Relaxed structures from a DFT study of Cl on Si's site in MoSi2 (P6222)

They can include metastable forms and reference structures, such as a clean host or a free molecule. Learned potentials proposed many of the starting structures, and made any amorphous part.

A periodic cell (ClMo24Si47, charge +1), relaxed in r2SCAN:
72
Lattice="0 -7.9397 -6.5772 0 -7.9397 6.5772 -9.1679 0 -6.5772" pbc="T T T"
Si -8.054 -8.566 -10.968
Mo -8.02 -9.917 -8.81
Si -5.713 -8.603 -8.767
Si -8.054 -7.31 -8.752
Si -7.973 -4.628 -8.753
Mo -5.7 -5.957 -8.747
Mo -4.592 -11.919 -6.564
Si -6.874 -10.604 -6.583
Si -4.595 -9.244 -6.579
Mo -6.872 -7.948 -6.576
Mo -2.269 -7.946 -6.597
Si -9.164 -6.67 -6.576
Si -4.566 -6.644 -6.571
Si -6.877 -5.276 -6.583
Mo -9.165 -3.987 -6.572
Mo -4.583 -3.963 -6.567
Si -6.862 -2.679 -6.578
Si -6.9 -13.186 -6.549
Si -5.722 -15.229 -4.358
Si -5.742 -12.562 -4.366
Si -8.001 -11.274 -4.376
Si -3.422 -11.257 -4.383
Mo -5.715 -9.919 -4.384
Mo -1.165 -9.938 -4.401
Si -8.043 -8.639 -4.446
Si -3.439 -8.595 -4.385
Si -5.706 -7.297 -4.395
Mo -8.021 -5.96 -4.415
Mo -3.428 -5.961 -4.384
Si -1.122 -4.682 -4.399
Si -5.743 -4.617 -4.386
Si -7.993 -3.325 -4.387
Si -3.413 -3.326 -4.381
Mo -5.731 -1.986 -4.394
Mo -7.984 -13.865 -4.269
Si -1.131 -7.285 -4.281
Si -7.952 -7.355 -2.37
Si -3.483 -15.248 -2.19
Mo -1.145 -13.929 -2.175
Si -3.413 -12.57 -2.188
Si -5.746 -11.262 -2.192
Si -1.176 -11.246 -2.191
Mo -8.01 -9.919 -2.191
Mo -3.444 -9.929 -2.189
Si -5.686 -8.605 -2.194
Si -1.135 -8.606 -2.177
Si -3.466 -7.29 -2.182
Mo -5.754 -5.964 -2.2
Si -8.001 -4.614 -2.19
Si -3.422 -4.635 -2.18
Si -1.186 -3.359 -2.202
Si -5.763 -3.324 -2.19
Mo -3.445 -2.001 -2.183
Mo -1.17 -5.958 -2.149
Cl -0.084 -14.79 -0.207
Si -2.322 -13.146 0.011
Mo -0.011 -11.822 -0.011
Si -2.292 -10.592 0.006
Si -0.016 -9.281 -0.02
Si -4.6 -9.229 0.008
Mo -2.298 -7.955 0.013
Mo -6.899 -7.928 0
Si -4.595 -6.641 0.009
Si -2.309 -5.281 0.013
Si -2.297 -2.698 -0.006
Si -0.011 -1.464 0.001
Mo -1.149 -9.933 2.208
Si -3.457 -8.603 2.196
Si -1.136 -7.298 2.189
Mo -3.429 -5.964 2.201
Si -1.154 -4.635 2.198
Si -1.137 -8.656 4.343

A periodic cell (ClMo24Si47, charge -1), relaxed in r2SCAN:
72
Lattice="0 -7.9397 -6.5772 0 -7.9397 6.5772 -9.1679 0 -6.5772" pbc="T T T"
Si -8.054 -8.577 -10.928
Mo -8.022 -9.913 -8.801
Si -5.7 -8.581 -8.769
Si -8.054 -7.299 -8.742
Mo -5.691 -5.928 -8.738
Si -7.962 -4.601 -8.746
Cl -9.136 -14.874 -6.575
Si -6.906 -13.155 -6.556
Mo -4.6 -11.888 -6.589
Si -6.871 -10.586 -6.584
Si -4.581 -9.222 -6.589
Mo -6.867 -7.94 -6.585
Mo -2.252 -7.912 -6.603
Si -9.162 -6.66 -6.579
Si -4.541 -6.628 -6.579
Si -6.867 -5.259 -6.586
Mo -9.166 -3.975 -6.574
Si -6.857 -2.672 -6.562
Si -5.745 -12.54 -4.372
Si -8.003 -11.247 -4.371
Si -3.44 -11.233 -4.391
Mo -5.72 -9.894 -4.392
Mo -1.172 -9.907 -4.405
Si -8.024 -8.604 -4.415
Si -3.445 -8.574 -4.395
Si -5.705 -7.27 -4.398
Mo -8.001 -5.937 -4.447
Mo -3.42 -5.941 -4.378
Si -1.122 -4.652 -4.396
Si -5.74 -4.603 -4.389
Si -7.997 -3.331 -4.373
Si -3.403 -3.307 -4.386
Mo -5.729 -1.968 -4.393
Si -5.72 -15.204 -4.349
Si -1.136 -7.282 -4.251
Mo -7.984 -13.852 -4.234
Mo -1.194 -13.844 -2.349
Si -8.051 -7.276 -2.335
Si -3.451 -15.196 -2.224
Si -3.426 -12.538 -2.203
Si -1.185 -11.251 -2.204
Si -5.74 -11.231 -2.193
Mo -7.997 -9.908 -2.172
Mo -3.46 -9.897 -2.195
Si -5.721 -8.571 -2.183
Si -1.136 -8.603 -2.158
Si -3.473 -7.271 -2.186
Mo -5.755 -5.942 -2.208
Si -8.048 -4.654 -2.177
Si -3.421 -4.6 -2.19
Si -5.781 -3.314 -2.194
Si -1.177 -3.327 -2.201
Mo -3.441 -1.97 -2.193
Mo -1.173 -5.938 -2.14
Si -2.268 -13.163 -0.031
Mo -4.569 -11.884 0.015
Mo -0.006 -11.809 -0.001
Si -2.284 -10.583 -0.005
Si -0.006 -9.273 -0.003
Si -4.588 -9.222 0.007
Mo -6.908 -7.922 0.043
Mo -2.302 -7.946 0.013
Si -4.612 -6.631 -0.009
Si -2.317 -5.255 0.001
Si -2.298 -2.667 -0.015
Si -0.008 -1.454 -0.004
Mo -3.478 -5.929 2.15
Mo -1.147 -9.907 2.22
Si -3.463 -8.577 2.194
Si -1.126 -7.294 2.166
Si -1.205 -4.597 2.166
Si -1.103 -8.571 4.361

A periodic cell (ClMo24Si47, charge -1, atomic moments summing to 1.7 μB), relaxed in r2SCAN:
72
Lattice="0 -7.9397 -6.5772 0 -7.9397 6.5772 -9.1679 0 -6.5772" pbc="T T T"
Si -8.045 -8.561 -10.985
Mo -8.017 -9.915 -8.81
Si -5.708 -8.59 -8.776
Si -8.054 -7.31 -8.754
Si -7.976 -4.617 -8.752
Mo -5.701 -5.948 -8.743
Si -6.904 -13.195 -6.564
Mo -4.592 -11.904 -6.57
Mo -9.166 -11.802 -6.575
Si -6.87 -10.603 -6.584
Si -4.6 -9.238 -6.584
Mo -6.871 -7.947 -6.578
Mo -2.286 -7.927 -6.613
Si -9.16 -6.666 -6.573
Si -4.561 -6.64 -6.576
Si -6.876 -5.267 -6.581
Mo -9.165 -3.976 -6.567
Si -6.85 -2.67 -6.58
Si -9.159 -1.427 -6.575
Si -5.733 -15.214 -4.375
Si -5.75 -12.56 -4.375
Si -8 -11.263 -4.375
Si -3.426 -11.247 -4.387
Mo -5.717 -9.909 -4.383
Mo -1.163 -9.926 -4.402
Si -8.034 -8.612 -4.41
Si -3.438 -8.591 -4.394
Si -5.703 -7.285 -4.392
Mo -8.006 -5.955 -4.419
Mo -3.417 -5.951 -4.386
Si -1.126 -4.658 -4.391
Si -5.745 -4.606 -4.383
Si -7.987 -3.325 -4.384
Si -3.409 -3.318 -4.38
Mo -5.721 -1.986 -4.38
Si -1.138 -7.286 -4.261
Mo -7.996 -13.862 -4.248
Mo -1.172 -13.896 -2.266
Si -8.001 -7.322 -2.301
Si -3.475 -15.224 -2.214
Si -3.423 -12.555 -2.202
Si -5.748 -11.252 -2.194
Si -1.175 -11.25 -2.196
Mo -8.023 -9.935 -2.195
Mo -3.441 -9.917 -2.194
Si -5.69 -8.594 -2.2
Si -1.127 -8.611 -2.165
Si -3.46 -7.283 -2.182
Mo -5.728 -5.948 -2.209
Si -8.02 -4.63 -2.183
Si -3.423 -4.622 -2.184
Si -5.765 -3.321 -2.192
Si -1.178 -3.34 -2.197
Mo -3.445 -1.988 -2.179
Mo -1.173 -5.949 -2.139
Cl -0.163 -14.744 -0.094
Si -2.32 -13.135 -0.009
Mo -4.581 -11.892 0.014
Si -2.286 -10.58 0.001
Si -0.003 -9.277 -0.001
Si -4.601 -9.222 0.001
Mo -6.821 -7.961 -0.032
Mo -2.29 -7.951 0.014
Si -4.591 -6.638 0.003
Si -2.307 -5.261 0.01
Si -2.292 -2.679 -0.007
Mo -1.157 -9.919 2.217
Si -3.46 -8.594 2.194
Si -1.131 -7.3 2.183
Mo -3.447 -5.943 2.177
Si -1.174 -4.62 2.189
Si -1.114 -8.62 4.36

A periodic cell (ClMo24Si47, charge -3), relaxed in r2SCAN:
72
Lattice="0 -7.9397 -6.5772 0 -7.9397 6.5772 -9.1679 0 -6.5772" pbc="T T T"
Si -8.025 -8.571 -10.966
Mo -8.011 -9.924 -8.8
Si -5.699 -8.581 -8.779
Si -8.05 -7.317 -8.736
Mo -5.694 -5.938 -8.728
Si -7.97 -4.607 -8.736
Si -6.909 -13.215 -6.564
Mo -4.595 -11.895 -6.571
Si -6.869 -10.608 -6.577
Si -9.159 -9.281 -6.557
Si -4.6 -9.237 -6.583
Mo -6.867 -7.951 -6.574
Mo -2.299 -7.915 -6.637
Si -9.154 -6.667 -6.563
Si -4.549 -6.641 -6.575
Si -6.865 -5.263 -6.571
Mo -9.16 -3.974 -6.556
Si -6.833 -2.67 -6.574
Si -9.134 -1.407 -6.569
Si -5.741 -15.2 -4.388
Si -5.756 -12.561 -4.375
Si -7.999 -11.263 -4.367
Si -3.43 -11.245 -4.386
Mo -5.721 -9.903 -4.375
Mo -1.159 -9.916 -4.401
Si -8.027 -8.59 -4.369
Si -3.435 -8.587 -4.404
Si -5.695 -7.278 -4.381
Mo -7.988 -5.96 -4.417
Mo -3.404 -5.947 -4.377
Si -5.741 -4.603 -4.374
Si -1.127 -4.638 -4.378
Si -7.979 -3.332 -4.373
Si -3.397 -3.319 -4.374
Mo -5.709 -1.99 -4.363
Mo -8 -13.866 -4.195
Si -1.131 -7.297 -4.231
Mo -1.187 -13.842 -2.342
Si -3.467 -15.202 -2.23
Si -3.429 -12.544 -2.205
Si -1.172 -11.253 -2.203
Si -5.746 -11.245 -2.19
Mo -8.033 -9.944 -2.188
Mo -3.437 -9.911 -2.2
Si -5.69 -8.591 -2.2
Si -8.041 -7.284 -2.212
Si -3.45 -7.283 -2.176
Mo -5.699 -5.94 -2.208
Si -8.041 -4.659 -2.168
Si -3.422 -4.615 -2.182
Si -5.766 -3.324 -2.185
Si -1.165 -3.325 -2.188
Mo -3.445 -1.98 -2.177
Si -1.12 -8.623 -2.144
Mo -1.174 -5.946 -2.121
Si -2.286 -13.15 -0.025
Mo -4.571 -11.888 0.025
Mo -0.005 -11.796 0.006
Si -2.279 -10.58 0
Si -4.589 -9.226 0.003
Mo -6.752 -7.994 -0.046
Mo -2.281 -7.957 0.024
Si -4.585 -6.642 0.004
Si -2.306 -5.25 0.012
Si -2.288 -2.664 -0.009
Cl -0.182 -14.808 0.094
Mo -1.156 -9.912 2.23
Si -3.46 -8.588 2.199
Si -1.115 -7.304 2.183
Mo -3.466 -5.929 2.161
Si -1.196 -4.606 2.177
Si -1.09 -8.581 4.387

A periodic cell (ClMo24Si47, charge -3, atomic moments summing to 1.7 μB), relaxed in r2SCAN:
72
Lattice="0 -7.9397 -6.5772 0 -7.9397 6.5772 -9.1679 0 -6.5772" pbc="T T T"
Si -8.032 -8.578 -10.955
Mo -8.009 -9.92 -8.8
Si -5.691 -8.586 -8.774
Si -8.054 -7.314 -8.744
Mo -5.695 -5.937 -8.738
Si -7.976 -4.609 -8.743
Cl -9.132 -14.83 -6.582
Si -6.898 -13.178 -6.558
Mo -4.595 -11.895 -6.58
Si -6.869 -10.598 -6.584
Si -4.578 -9.229 -6.587
Mo -6.87 -7.951 -6.585
Si -9.163 -6.667 -6.578
Si -4.552 -6.641 -6.579
Si -6.869 -5.264 -6.586
Si -6.851 -2.673 -6.575
Mo -2.333 -7.955 -6.534
Si -5.742 -15.204 -4.374
Si -5.753 -12.556 -4.372
Si -8.007 -11.259 -4.373
Si -3.436 -11.248 -4.393
Mo -5.731 -9.906 -4.385
Mo -1.147 -9.93 -4.394
Si -8.033 -8.611 -4.406
Si -3.457 -8.59 -4.384
Si -5.712 -7.282 -4.394
Mo -7.99 -5.955 -4.444
Mo -3.439 -5.943 -4.373
Si -1.129 -4.655 -4.394
Si -5.737 -4.612 -4.386
Si -7.993 -3.334 -4.376
Si -3.406 -3.319 -4.384
Mo -5.721 -1.986 -4.379
Si -1.13 -7.293 -4.278
Mo -8 -13.851 -4.209
Mo -1.183 -13.845 -2.374
Si -8.055 -7.296 -2.307
Si -3.433 -15.193 -2.201
Si -3.419 -12.553 -2.206
Si -1.179 -11.259 -2.204
Si -5.747 -11.243 -2.194
Mo -8.03 -9.934 -2.186
Mo -3.453 -9.909 -2.204
Si -5.71 -8.592 -2.191
Si -1.126 -8.61 -2.17
Si -3.469 -7.284 -2.185
Mo -5.738 -5.951 -2.208
Si -8.035 -4.657 -2.181
Si -3.425 -4.612 -2.188
Si -5.778 -3.324 -2.195
Si -1.178 -3.33 -2.198
Mo -3.442 -1.985 -2.2
Mo -1.183 -5.954 -2.139
Si -2.276 -13.187 -0.028
Mo -4.575 -11.894 0.009
Mo -0.005 -11.811 -0.002
Si -2.286 -10.595 -0.007
Si -0.006 -9.283 -0.003
Si -4.59 -9.235 0.001
Mo -6.824 -7.974 -0.026
Mo -2.293 -7.958 0.011
Si -4.603 -6.647 -0.006
Si -2.314 -5.259 0.001
Mo -0.001 -3.979 0.006
Si -2.3 -2.669 -0.008
Si -0.008 -1.427 -0.002
Mo -3.477 -5.936 2.149
Mo -1.159 -9.915 2.217
Si -3.47 -8.579 2.197
Si -1.123 -7.311 2.168
Si -1.198 -4.601 2.166
Si -1.125 -8.578 4.385

A periodic cell (ClMo24Si47, charge -2, atomic moments summing to 0.9 μB), relaxed in r2SCAN:
72
Lattice="0 -7.9397 -6.5772 0 -7.9397 6.5772 -9.1679 0 -6.5772" pbc="T T T"
Si -8.034 -8.58 -10.941
Mo -8.013 -9.922 -8.795
Si -5.696 -8.584 -8.769
Si -8.052 -7.311 -8.734
Mo -5.689 -5.936 -8.729
Si -7.965 -4.606 -8.736
Si -6.903 -13.186 -6.553
Mo -4.596 -11.895 -6.576
Si -6.867 -10.6 -6.576
Si -9.166 -9.28 -6.566
Si -4.586 -9.23 -6.581
Mo -6.864 -7.949 -6.575
Mo -2.264 -7.911 -6.609
Si -9.158 -6.668 -6.566
Si -4.54 -6.636 -6.573
Si -6.864 -5.265 -6.575
Mo -9.163 -3.979 -6.561
Si -6.845 -2.674 -6.565
Si -9.157 -1.443 -6.571
Si -5.735 -15.204 -4.363
Si -5.75 -12.552 -4.368
Si -8.001 -11.258 -4.365
Si -3.433 -11.242 -4.384
Mo -5.717 -9.901 -4.379
Mo -1.162 -9.917 -4.397
Si -8.024 -8.603 -4.392
Si -3.437 -8.584 -4.393
Si -5.698 -7.277 -4.386
Mo -7.993 -5.952 -4.429
Mo -3.411 -5.947 -4.373
Si -1.121 -4.651 -4.384
Si -5.737 -4.606 -4.378
Si -7.986 -3.335 -4.368
Si -3.398 -3.316 -4.375
Mo -5.718 -1.984 -4.372
Mo -7.995 -13.855 -4.204
Si -1.13 -7.29 -4.238
Mo -1.187 -13.847 -2.34
Si -8.044 -7.283 -2.283
Si -3.453 -15.2 -2.221
Si -3.424 -12.545 -2.199
Si -1.176 -11.257 -2.198
Si -5.741 -11.241 -2.187
Mo -8.015 -9.93 -2.178
Mo -3.447 -9.908 -2.191
Si -5.706 -8.585 -2.188
Si -3.46 -7.28 -2.176
Mo -5.727 -5.944 -2.205
Si -8.041 -4.66 -2.167
Si -3.418 -4.611 -2.181
Si -5.772 -3.323 -2.184
Si -1.171 -3.331 -2.191
Mo -3.44 -1.978 -2.178
Si -1.126 -8.616 -2.148
Mo -1.175 -5.947 -2.123
Cl -0.043 -14.865 0.047
Si -2.271 -13.163 -0.024
Mo -4.567 -11.889 0.023
Mo -0.003 -11.807 0.005
Si -2.28 -10.586 0.002
Si -4.59 -9.222 0.009
Mo -6.829 -7.958 -0.011
Mo -2.29 -7.955 0.023
Si -4.601 -6.64 0.001
Si -2.311 -5.258 0.012
Si -2.291 -2.671 -0.006
Mo -1.151 -9.912 2.227
Si -3.462 -8.585 2.201
Si -1.12 -7.302 2.179
Mo -3.473 -5.932 2.16
Si -1.201 -4.605 2.177
Si -1.095 -8.581 4.375

A periodic cell (ClMo24Si47, atomic moments summing to 0.9 μB), relaxed in r2SCAN:
72
Lattice="0 -7.9397 -6.5772 0 -7.9397 6.5772 -9.1679 0 -6.5772" pbc="T T T"
Si -8.051 -8.559 -10.998
Mo -8.016 -9.917 -8.811
Si -5.715 -8.602 -8.774
Si -8.054 -7.313 -8.756
Si -7.979 -4.626 -8.755
Mo -5.707 -5.96 -8.746
Si -6.9 -13.219 -6.556
Mo -4.592 -11.922 -6.564
Si -6.873 -10.612 -6.585
Si -4.604 -9.251 -6.581
Mo -6.873 -7.952 -6.574
Mo -2.29 -7.955 -6.612
Si -9.161 -6.674 -6.572
Si -4.572 -6.652 -6.572
Si -6.881 -5.275 -6.58
Mo -9.163 -3.981 -6.568
Mo -4.588 -3.961 -6.564
Si -6.853 -2.673 -6.583
Si -9.161 -1.43 -6.577
Si -5.731 -15.227 -4.371
Si -5.747 -12.569 -4.371
Si -8 -11.276 -4.379
Si -3.423 -11.26 -4.385
Mo -5.716 -9.925 -4.384
Mo -1.159 -9.938 -4.401
Si -8.043 -8.624 -4.419
Si -3.438 -8.602 -4.392
Si -5.701 -7.301 -4.39
Mo -8.018 -5.964 -4.407
Mo -3.418 -5.961 -4.391
Si -1.125 -4.677 -4.392
Si -5.746 -4.613 -4.385
Si -7.988 -3.321 -4.388
Si -3.413 -3.327 -4.38
Mo -5.723 -1.993 -4.38
Mo -7.998 -13.864 -4.263
Si -1.137 -7.29 -4.27
Si -7.958 -7.344 -2.312
Si -3.492 -15.251 -2.199
Mo -1.155 -13.924 -2.185
Si -3.422 -12.566 -2.195
Si -5.751 -11.264 -2.193
Si -1.171 -11.249 -2.195
Mo -8.028 -9.939 -2.203
Mo -3.435 -9.933 -2.194
Si -5.678 -8.611 -2.198
Si -1.127 -8.613 -2.173
Si -3.457 -7.293 -2.181
Mo -5.726 -5.957 -2.212
Si -7.993 -4.619 -2.186
Si -3.421 -4.637 -2.183
Si -1.179 -3.354 -2.2
Si -5.756 -3.327 -2.191
Mo -3.445 -2.002 -2.182
Mo -1.17 -5.959 -2.142
Cl -0.208 -14.717 -0.17
Si -2.34 -13.13 0.005
Mo -0.009 -11.82 -0.009
Si -2.291 -10.585 0.002
Si -0.006 -9.28 -0.012
Si -4.602 -9.23 0.003
Mo -6.817 -7.966 -0.03
Mo -2.289 -7.957 0.013
Si -4.583 -6.644 0.01
Si -2.306 -5.276 0.012
Si -2.294 -2.692 -0.005
Mo -1.152 -9.934 2.204
Si -3.457 -8.605 2.192
Si -1.133 -7.3 2.196
Mo -3.424 -5.958 2.202
Si -1.15 -4.63 2.192
Si -1.13 -8.658 4.355

A periodic cell (ClMo24Si47, charge +1), relaxed in r2SCAN:
72
Lattice="0 -7.9397 -6.5772 0 -7.9397 6.5772 -9.1679 0 -6.5772" pbc="T T T"
Si -8.06 -8.659 -10.952
Mo -8.039 -9.979 -8.759
Si -5.714 -8.63 -8.769
Si -8.062 -7.325 -8.771
Mo -5.752 -5.981 -8.794
Si -8.018 -4.641 -8.762
Si -6.769 -13.172 -6.585
Mo -9.144 -12.004 -6.557
Si -6.86 -10.633 -6.592
Si -4.578 -9.256 -6.587
Mo -6.883 -7.975 -6.592
Mo -2.347 -7.982 -6.569
Si -4.586 -6.668 -6.596
Si -6.882 -5.302 -6.597
Mo -4.584 -4.004 -6.575
Si -6.873 -2.704 -6.587
Cl -8.936 -14.463 -6.45
Si -5.689 -15.278 -4.383
Mo -8.021 -13.939 -4.356
Si -5.736 -12.587 -4.376
Si -8.001 -11.281 -4.385
Si -3.424 -11.284 -4.389
Mo -5.735 -9.963 -4.4
Mo -1.147 -9.959 -4.379
Si -8.034 -8.638 -4.405
Si -3.476 -8.635 -4.385
Si -5.717 -7.326 -4.403
Mo -8.008 -5.983 -4.445
Mo -3.453 -5.989 -4.374
Si -5.753 -4.655 -4.396
Si -1.21 -4.658 -4.355
Si -8.014 -3.358 -4.392
Si -3.431 -3.346 -4.388
Mo -5.744 -2.011 -4.397
Si -1.201 -7.353 -4.31
Mo -1.176 -13.91 -2.297
Si -8.041 -7.328 -2.308
Si -3.469 -15.266 -2.217
Si -3.427 -12.592 -2.207
Si -5.756 -11.29 -2.193
Si -1.186 -11.309 -2.193
Mo -8.024 -9.969 -2.207
Mo -3.455 -9.961 -2.193
Si -5.729 -8.634 -2.198
Si -1.136 -8.643 -2.179
Si -3.473 -7.328 -2.196
Mo -5.748 -5.994 -2.202
Mo -1.155 -5.985 -2.18
Si -8.027 -4.683 -2.231
Si -3.414 -4.644 -2.195
Si -5.762 -3.359 -2.204
Si -1.176 -3.334 -2.191
Mo -3.447 -2.016 -2.209
Si -2.329 -13.274 -0.026
Si -2.29 -10.66 -0.003
Si -4.593 -9.27 -0.006
Si -0.009 -9.255 -0.009
Mo -2.299 -7.979 0.001
Mo -6.881 -7.947 0.014
Si -4.565 -6.67 -0.013
Si -0.002 -6.68 -0.012
Si -2.296 -5.298 -0.007
Mo -4.57 -3.991 -0.007
Mo -0.006 -3.996 -0.002
Si -2.29 -2.691 -0.001
Si -0.025 -1.379 -0.011
Mo -1.142 -9.962 2.169
Si -3.453 -8.628 2.187
Si -1.124 -7.334 2.177
Mo -3.453 -5.981 2.171
Si -1.183 -4.654 2.175
Si -1.091 -8.589 4.423

A periodic cell (ClMo24Si47, atomic moments summing to 0.8 μB), relaxed in r2SCAN:
72
Lattice="0 -7.9397 -6.5772 0 -7.9397 6.5772 -9.1679 0 -6.5772" pbc="T T T"
Si -8.057 -8.559 -10.953
Mo -8.021 -9.905 -8.806
Si -5.706 -8.582 -8.769
Si -7.97 -4.607 -8.751
Si -8.055 -7.294 -8.749
Mo -5.697 -5.934 -8.742
Si -6.897 -13.156 -6.553
Mo -4.594 -11.893 -6.576
Si -6.871 -10.584 -6.584
Si -4.586 -9.222 -6.583
Mo -6.87 -7.935 -6.581
Mo -2.264 -7.917 -6.597
Si -9.163 -6.655 -6.576
Si -4.555 -6.626 -6.574
Si -6.873 -5.257 -6.584
Mo -9.167 -3.972 -6.572
Si -6.862 -2.667 -6.572
Si -5.725 -15.205 -4.356
Si -5.741 -12.543 -4.369
Si -7.999 -11.251 -4.374
Si -3.431 -11.237 -4.386
Mo -5.715 -9.898 -4.387
Mo -1.169 -9.912 -4.401
Si -8.032 -8.615 -4.434
Si -3.442 -8.576 -4.388
Si -5.706 -7.275 -4.396
Mo -8.009 -5.94 -4.431
Mo -3.425 -5.942 -4.379
Si -1.124 -4.656 -4.396
Si -5.742 -4.6 -4.387
Si -7.997 -3.318 -4.381
Si -3.409 -3.307 -4.383
Mo -5.733 -1.964 -4.396
Mo -7.984 -13.848 -4.256
Si -1.136 -7.272 -4.267
Si -8 -7.314 -2.36
Mo -1.17 -13.882 -2.267
Si -3.467 -15.213 -2.206
Si -3.417 -12.547 -2.195
Si -5.744 -11.239 -2.191
Si -1.179 -11.241 -2.192
Mo -8.006 -9.911 -2.183
Mo -3.453 -9.905 -2.19
Si -5.705 -8.579 -2.187
Si -1.136 -8.595 -2.169
Si -3.471 -7.271 -2.183
Mo -5.753 -5.942 -2.205
Si -8.023 -4.621 -2.184
Si -3.421 -4.607 -2.184
Si -5.77 -3.309 -2.193
Si -1.18 -3.333 -2.201
Mo -3.442 -1.976 -2.188
Mo -1.17 -5.938 -2.144
Cl -0.014 -14.798 -0.111
Si -2.3 -13.148 -0.008
Mo -4.576 -11.883 0.013
Mo -0.002 -11.806 0.001
Si -2.288 -10.58 0.002
Si -0.01 -9.265 -0.012
Si -4.593 -9.217 0.007
Mo -6.913 -7.909 0.017
Mo -2.3 -7.941 0.012
Si -4.604 -6.626 0.001
Si -2.311 -5.258 0.009
Si -2.297 -2.673 -0.009
Si -0.012 -1.448 -0.002
Mo -1.15 -9.909 2.214
Si -3.459 -8.58 2.196
Si -1.132 -7.289 2.178
Mo -3.454 -5.938 2.176
Si -1.178 -4.61 2.188
Si -1.116 -8.605 4.356

A periodic cell (ClMo24Si47, charge -1), relaxed in r2SCAN:
72
Lattice="0 -7.9397 -6.5772 0 -7.9397 6.5772 -9.1679 0 -6.5772" pbc="T T T"
Si -8.053 -8.548 -10.978
Mo -8.011 -9.914 -8.771
Si -5.716 -8.599 -8.741
Si -8.05 -7.31 -8.72
Mo -5.706 -5.959 -8.706
Si -7.981 -4.624 -8.717
Mo -2.299 -7.967 -6.583
Si -6.898 -13.24 -6.525
Mo -4.59 -11.923 -6.524
Si -6.87 -10.614 -6.546
Si -9.163 -9.274 -6.543
Si -4.607 -9.254 -6.545
Mo -6.871 -7.951 -6.531
Si -9.156 -6.671 -6.529
Si -4.572 -6.657 -6.534
Si -6.88 -5.272 -6.538
Mo -9.161 -3.976 -6.525
Mo -4.593 -3.953 -6.522
Si -6.847 -2.671 -6.548
Si -9.144 -1.395 -6.544
Mo -1.152 -9.933 -4.36
Si -8.04 -8.609 -4.355
Si -3.436 -8.604 -4.357
Mo -8.014 -5.964 -4.359
Mo -3.411 -5.958 -4.357
Si -7.986 -3.313 -4.351
Si -5.733 -15.221 -4.344
Si -5.75 -12.569 -4.335
Si -7.995 -11.271 -4.341
Si -3.421 -11.261 -4.348
Mo -5.716 -9.927 -4.348
Si -5.696 -7.298 -4.345
Si -1.127 -4.664 -4.344
Si -5.748 -4.609 -4.344
Si -3.41 -3.328 -4.34
Mo -5.718 -1.99 -4.335
Mo -8.005 -13.863 -4.223
Si -1.142 -7.294 -4.222
Si -3.493 -15.252 -2.165
Mo -1.155 -13.917 -2.156
Si -3.429 -12.561 -2.161
Si -5.753 -11.262 -2.155
Si -1.165 -11.246 -2.158
Mo -8.036 -9.955 -2.17
Mo -3.431 -9.933 -2.159
Si -5.674 -8.611 -2.16
Si -7.965 -7.335 -2.215
Mo -5.703 -5.948 -2.179
Si -5.75 -3.324 -2.153
Si -1.169 -3.345 -2.16
Si -1.121 -8.613 -2.13
Si -3.452 -7.294 -2.14
Mo -1.167 -5.954 -2.098
Si -7.985 -4.616 -2.146
Si -3.42 -4.636 -2.147
Mo -3.446 -2.002 -2.145
Cl -0.299 -14.633 -0.095
Si -2.353 -13.114 0.041
Mo -0.003 -11.813 0.032
Si -2.288 -10.576 0.038
Si -4.598 -9.232 0.039
Mo -6.774 -7.987 -0.005
Si -4.573 -6.643 0.049
Si -2.29 -2.68 0.033
Mo -2.283 -7.957 0.053
Si -2.302 -5.271 0.05
Mo -1.153 -9.931 2.24
Si -3.455 -8.603 2.23
Si -1.127 -7.3 2.24
Mo -3.422 -5.951 2.242
Si -1.146 -4.621 2.227
Si -1.116 -8.654 4.407

A periodic cell (ClMo24Si47, charge -2, atomic moments summing to 0.8 μB), relaxed in r2SCAN:
72
Lattice="0 -7.9397 -6.5772 0 -7.9397 6.5772 -9.1679 0 -6.5772" pbc="T T T"
Si -8.066 -8.615 -10.961
Mo -8.01 -9.912 -8.812
Si -5.712 -8.598 -8.779
Si -8.056 -7.298 -8.783
Mo -5.732 -5.942 -8.781
Si -8.005 -4.614 -8.776
Si -6.85 -13.107 -6.593
Si -6.875 -10.567 -6.601
Si -4.58 -9.219 -6.594
Mo -6.886 -7.939 -6.597
Si -4.582 -6.63 -6.6
Si -6.884 -5.26 -6.607
Si -6.872 -2.67 -6.587
Cl -8.855 -14.63 -6.516
Mo -2.391 -7.969 -6.535
Mo -8.013 -5.941 -4.461
Si -5.699 -15.236 -4.366
Si -5.751 -12.548 -4.384
Si -3.44 -11.254 -4.402
Si -8.019 -11.247 -4.398
Mo -5.746 -9.912 -4.402
Mo -1.151 -9.947 -4.389
Si -8.046 -8.604 -4.425
Si -3.485 -8.595 -4.386
Si -5.724 -7.283 -4.411
Mo -3.465 -5.936 -4.377
Si -5.748 -4.612 -4.401
Si -1.158 -4.62 -4.415
Si -8.009 -3.33 -4.392
Si -3.427 -3.308 -4.397
Mo -5.725 -1.987 -4.415
Mo -8.007 -13.896 -4.329
Si -1.19 -7.314 -4.343
Mo -1.183 -13.852 -2.336
Si -8.046 -7.283 -2.339
Si -3.443 -15.206 -2.203
Si -3.424 -12.556 -2.206
Si -1.198 -11.254 -2.209
Si -5.76 -11.245 -2.203
Mo -8.023 -9.924 -2.202
Mo -3.476 -9.913 -2.21
Si -5.734 -8.593 -2.188
Si -1.132 -8.594 -2.199
Si -3.487 -7.287 -2.207
Mo -5.762 -5.954 -2.213
Mo -1.171 -5.945 -2.188
Si -8.041 -4.644 -2.209
Si -3.421 -4.602 -2.206
Si -5.778 -3.316 -2.211
Si -1.191 -3.311 -2.205
Mo -3.458 -1.984 -2.214
Si -2.274 -13.219 -0.026
Mo -4.585 -11.904 -0.01
Mo -0.025 -11.776 -0.026
Si -2.293 -10.591 -0.014
Si -0.025 -9.263 -0.023
Si -4.575 -9.246 -0.008
Mo -6.874 -7.956 0.047
Mo -2.304 -7.946 -0.011
Si -0.006 -6.655 -0.024
Si -4.595 -6.641 -0.02
Si -2.312 -5.261 -0.017
Mo -4.589 -3.955 -0.021
Mo -0.012 -3.968 -0.015
Si -2.309 -2.659 -0.014
Si -0.042 -1.385 -0.005
Mo -3.472 -5.945 2.15
Mo -1.166 -9.897 2.22
Si -3.456 -8.583 2.193
Si -1.135 -7.301 2.171
Si -1.196 -4.609 2.162
Si -1.106 -8.538 4.429
